Relaxed structures: CdSe

In CdSe, one Cd atom in 16 was replaced by Al or In. All runs used one cell of 32 atoms, in which the atoms and the lattice relaxed.

Al substituting for Cd in CdSe (F-43m), 1 in 16, relaxed in PBEsol (VASP):
{"group": "I-43m", "cell": {"a": 12.166}, "sites": [["Al", "2a", 0, 0, 0], ["Cd", "6b", 0, 0, 0.5], ["Cd", "24g", 0.0023, 0.2483, 0.7517], ["Se", "8c", 0.1159, 0.1159, 0.1159], ["Se", "24g", 0.1238, 0.3734, 0.3734]]}

In substituting for Cd in CdSe (F-43m), 1 in 16, spin-polarized, relaxed in PBEsol (VASP):
{"group": "I-43m", "cell": {"a": 12.223}, "sites": [["Cd", "6b", 0, 0, 0.5], ["Cd", "24g", 0.001, 0.2516, 0.7484], ["In", "2a", 0, 0, 0], ["Se", "8c", 0.1275, 0.1275, 0.1275], ["Se", "24g", 0.1246, 0.1246, 0.6252]]}
